Relaxed structures: Y3Rh2Au3

In Y3Rh2Au3, a fraction x of the Au atoms was replaced by Zn. Every composition used one cell of 16 atoms with 6 of these sites, and the atoms and the lattice relaxed.

Y3Rh2Au3 (P-62m), relaxed in r2SCAN (VASP):
{"group": "P-62m", "cell": {"a": 7.185, "c": 3.709}, "sites": [["Au", "3g", 0, 0.2319, 0.5], ["Rh", "2d", "1/3", "2/3", 0.5], ["Y", "3f", 0, 0.5979, 0]]}

Y3Rh2Au3 (P-62m), relaxed in PBEsol (Quantum ESPRESSO):
{"group": "P-62m", "cell": {"a": 7.096, "c": 3.685}, "sites": [["Au", "3g", 0, 0.7689, 0.5], ["Rh", "2d", "1/3", "2/3", 0.5], ["Y", "3f", 0, 0.4019, 0]]}

Y3Rh2ZnAu2 (Ama2), relaxed in PBEsol (Quantum ESPRESSO):
{"group": "Ama2", "cell": {"a": 7.45, "b": 12.128, "c": 7.057}, "sites": [["Au", "4b", 0.25, 0.1145, 0.8779], ["Au", "4b", 0.25, 0.4984, 0.7285], ["Rh", "4b", 0.25, 0.1793, 0.49], ["Rh", "4b", 0.25, 0.3334, 0.0248], ["Y", "4a", 0, 0, 0.5862], ["Y", "8c", 0.0025, 0.3001, 0.7037], ["Zn", "4b", 0.25, 0.3897, 0.3852]]}

Y6Rh4Zn3Au3 (Amm2), relaxed in PBEsol (Quantum ESPRESSO):
{"group": "Amm2", "cell": {"a": 7.457, "b": 12.212, "c": 6.986}, "sites": [["Au", "2b", 0.5, 0, 0.2214], ["Au", "4d", 0, 0.1176, 0.8892], ["Rh", "4d", 0, 0.153, 0.4874], ["Rh", "4e", 0.5, 0.1726, 0.5087], ["Y", "4c", 0.2519, 0, 0.5981], ["Y", "8f", 0.2476, 0.2043, 0.2043], ["Zn", "2a", 0, 0, 0.2202], ["Zn", "4e", 0.5, 0.117, 0.8873]]}

Y6Rh4Zn5Au (Amm2), relaxed in PBEsol (Quantum ESPRESSO):
{"group": "Amm2", "cell": {"a": 7.684, "b": 11.933, "c": 6.897}, "sites": [["Au", "2b", 0.5, 0, 0.2193], ["Rh", "4d", 0, 0.1663, 0.5031], ["Rh", "4e", 0.5, 0.1726, 0.5124], ["Y", "4c", 0.251, 0, 0.5915], ["Y", "8f", 0.2506, 0.1985, 0.2023], ["Zn", "2a", 0, 0, 0.2298], ["Zn", "4d", 0, 0.1166, 0.8818], ["Zn", "4e", 0.5, 0.1169, 0.8822]]}

Y3Rh2Zn3 (P-62m), relaxed in r2SCAN (VASP):
{"group": "P-62m", "cell": {"a": 6.962, "c": 3.879}, "sites": [["Rh", "2d", "1/3", "2/3", 0.5], ["Y", "3f", 0, 0.4014, 0], ["Zn", "3g", 0, 0.7666, 0.5]]}

Y3Rh2Zn3 (P-62m), relaxed in PBEsol (Quantum ESPRESSO):
{"group": "P-62m", "cell": {"a": 6.88, "c": 3.844}, "sites": [["Rh", "2d", "1/3", "2/3", 0.5], ["Y", "3f", 0, 0.4012, 0], ["Zn", "3g", 0, 0.7664, 0.5]]}
